Magnetic moments of Mn2SbVO6 (P-1)

The starting structure is that of Zn2BiVO6 (P-1), with Zn replaced by Mn, and Bi replaced by Sb.

VASP relaxed the atoms and the lattice in PBE+U, with PBE PAW potentials (O, V_pv, Mn_pv, Sb), a 520 eV cutoff, Gaussian smearing of 0.05 eV, U = 3.25 eV on V d, U = 3.9 eV on Mn d and 4×3×4 k-points along the computed cell's own vectors. r2SCAN was run once at that geometry, with no U, from the same starting spins. The spins are collinear and spin–orbit coupling is left out, so no moment has an orbital part. An atom's moment is the part within a sphere round it, so the atoms' moments needn't add up to the cell's. In a test, such moments on V to Ni lay typically 0.2 to 0.4 μB from measured ordered moments. In a test, a search of spin orders like the one below ended with antiparallel spins for three in four known antiferromagnets, and with parallel ones for seven in eight ferromagnets.

Computing times, on virtual CPUs of a shared server
Method | k-points | Work | Runs | Total CPU time
PBE+U (VASP) | 4×3×4 | 1 cell of 20 atoms, relaxed | 6 | 2.8 h
r2SCAN (VASP) | 4×3×4 | 1 cell of 20 atoms, fixed geometry | 1 | 57 min
A total includes any relaxation, mostly from another method's geometry, and further runs for band edges, spin states, other properties or references, whose cells and meshes can differ.

The PBE+U formation energy is against the pure elements, each relaxed by the same method but with no U on V or Mn. It includes the fitted corrections of Wang et al. (2021) that the Materials Project uses: −0.687 eV for each O, −1.700 eV for each V and −1.668 eV for each Mn. In a test on known compounds, such values lay typically 0.05 eV per atom from measured enthalpies, and over 0.18 in one case of ten. It doesn't show whether the crystal is stable against other compounds.

The crystal is triclinic (P-1). Its 20-atom cell in JSON:
{"lattice_angstrom": [[6.0132, 0.1149, -0.0997], [1.2836, 7.3045, 0.4256], [1.2844, 1.4579, 6.6164]], "species": ["O", "O", "O", "O", "O", "O", "O", "O", "O", "O", "O", "O", "V", "V", "Mn", "Mn", "Mn", "Mn", "Sb", "Sb"], "fractional": [[0.8967, 0.3269, 0.8368], [0.1033, 0.6731, 0.1632], [0.8451, 0.0036, 0.2219], [0.1549, 0.9964, 0.7781], [0.3542, 0.1947, 0.9627], [0.6458, 0.8053, 0.0373], [0.3483, 0.8747, 0.4092], [0.6517, 0.1253, 0.5908], [0.0276, 0.2791, 0.3458], [0.9724, 0.7209, 0.6542], [0.4023, 0.6111, 0.7971], [0.5977, 0.3889, 0.2029], [0.7783, 0.1995, 0.3443], [0.2217, 0.8005, 0.6557], [0.7257, 0.0928, 0.893], [0.2743, 0.9072, 0.107], [0.2718, 0.4166, 0.1144], [0.7282, 0.5834, 0.8856], [0.7899, 0.7221, 0.303], [0.2101, 0.2779, 0.697]]}

Spin moments in μB, in the same order of atoms:
PBE+U: 0.00 0.00 0.00 0.00 0.02 −0.02 0.01 −0.01 −0.01 0.01 0.00 0.00 0.14 −0.14 4.60 −4.60 4.57 −4.57 0.00 0.00
r2SCAN: 0.00 0.00 0.00 0.00 0.03 −0.03 0.00 0.00 0.00 0.00 0.00 0.00 0.17 −0.17 4.51 −4.51 4.45 −4.45 0.00 0.00

Net spin moment of the 20-atom cell: PBE+U gives 0.00 μB, r2SCAN gives 0.00 μB
Formation energy: PBE+U gives −2.134 eV/atom
Volume: PBE+U gives 14.34 Å³ per atom

In PBE+U the state given has antiparallel spins that cancel, and a gap at the computed k-points. Its spins started with sizes of 5 μB on Mn. The crystal was first relaxed from a start with parallel spins, and two other patterns of signs were then tried at that geometry. The lower lay 16 meV per atom of Mn below the first state, so it was relaxed in its turn and is the one given. The first had parallel spins, with a net moment of 20.00 μB for this cell. An order that wasn't tried may lie lower. The relaxation kept the symmetry of the atoms and their starting spins. Any distortions of under 0.02 Å were then averaged out.